Relaxed structures: CuAl3

In CuAl3, every Cu atom was replaced by Ni or Ag. Each began in the structure of CuAl3, and the atoms and the lattice relaxed within its symmetry.

CuAl3 (Cmmm), relaxed in PBE (Quantum ESPRESSO):
{"group": "Cmmm", "cell": {"a": 5.491, "b": 7.842, "c": 2.803}, "sites": [["Al", "2c", 0, 0.5, 0.5], ["Al", "4e", 0.25, 0.25, 0], ["Cu", "2d", 0, 0, 0.5]]}

CuAl3 (Cmmm), relaxed in AM05 (VASP):
{"group": "Cmmm", "cell": {"a": 5.446, "b": 7.767, "c": 2.778}, "sites": [["Al", "2c", 0, 0.5, 0.5], ["Al", "4e", 0.25, 0.25, 0], ["Cu", "2d", 0, 0, 0.5]]}

CuAl3 (Cmmm), relaxed in r2SCAN (VASP):
{"group": "Cmmm", "cell": {"a": 5.44, "b": 7.76, "c": 2.775}, "sites": [["Al", "2c", 0, 0.5, 0.5], ["Al", "4e", 0.25, 0.25, 0], ["Cu", "2d", 0, 0, 0.5]]}

NiAl3 (Cmmm), relaxed in PBE (Quantum ESPRESSO):
{"group": "Cmmm", "cell": {"a": 5.252, "b": 7.57, "c": 2.867}, "sites": [["Al", "2c", 0, 0.5, 0.5], ["Al", "4e", 0.25, 0.25, 0], ["Ni", "2d", 0, 0, 0.5]]}

NiAl3 (Cmmm), relaxed in AM05 (VASP):
{"group": "Cmmm", "cell": {"a": 5.239, "b": 7.494, "c": 2.825}, "sites": [["Al", "2c", 0, 0.5, 0.5], ["Al", "4e", 0.25, 0.25, 0], ["Ni", "2d", 0, 0, 0.5]]}

NiAl3 (Cmmm), relaxed in r2SCAN (VASP):
{"group": "Cmmm", "cell": {"a": 5.222, "b": 7.491, "c": 2.823}, "sites": [["Al", "2c", 0, 0.5, 0.5], ["Al", "4e", 0.25, 0.25, 0], ["Ni", "2d", 0, 0, 0.5]]}

AgAl3 (Cmmm), relaxed in PBE (Quantum ESPRESSO):
{"group": "Cmmm", "cell": {"a": 5.719, "b": 8.158, "c": 2.887}, "sites": [["Ag", "2d", 0, 0, 0.5], ["Al", "2c", 0, 0.5, 0.5], ["Al", "4e", 0.25, 0.25, 0]]}

AgAl3 (Cmmm), relaxed in AM05 (VASP):
{"group": "Cmmm", "cell": {"a": 5.649, "b": 8.05, "c": 2.855}, "sites": [["Ag", "2d", 0, 0, 0.5], ["Al", "2c", 0, 0.5, 0.5], ["Al", "4e", 0.25, 0.25, 0]]}

AgAl3 (Cmmm), held on the lattice of CuAl3, relaxed in PBE (Quantum ESPRESSO):
{"group": "Cmmm", "cell": {"a": 5.492, "b": 7.843, "c": 2.803}, "sites": [["Ag", "2d", 0, 0, 0.5], ["Al", "2c", 0, 0.5, 0.5], ["Al", "4e", 0.25, 0.25, 0]]}

AgAl3 (Cmmm), held on the lattice of CuAl3, relaxed in AM05 (VASP):
{"group": "Cmmm", "cell": {"a": 5.447, "b": 7.768, "c": 2.779}, "sites": [["Ag", "2d", 0, 0, 0.5], ["Al", "2c", 0, 0.5, 0.5], ["Al", "4e", 0.25, 0.25, 0]]}

AgAl3 (Cmmm), held on the lattice of CuAl3, relaxed in r2SCAN (VASP):
{"group": "Cmmm", "cell": {"a": 5.439, "b": 7.76, "c": 2.775}, "sites": [["Ag", "2d", 0, 0, 0.5], ["Al", "2c", 0, 0.5, 0.5], ["Al", "4e", 0.25, 0.25, 0]]}
